Relaxed structures: BaZrGe2O7

In BaZrGe2O7, every Ge atom was replaced by Si, Sn or Pb. Each began in the structure of BaZrGe2O7, and the atoms and the lattice relaxed within its symmetry.

BaZrSn2O7 (Imma), held on the lattice of BaZrGe2O7, relaxed in PBEsol (VASP):
{"group": "Imma", "cell": {"a": 6.842, "b": 7.235, "c": 10.437}, "sites": [["Ba", "4d", 0.25, 0.25, 0.75], ["O", "4e", 0, 0.25, 0.3376], ["O", "4e", 0, 0.25, 0.5815], ["O", "4e", 0, 0.25, 0.9307], ["O", "16j", 0.2305, 0.047, 0.1161], ["Sn", "4a", 0, 0, 0], ["Sn", "4c", 0.25, 0.25, 0.25], ["Zr", "4b", 0, 0, 0.5]]}
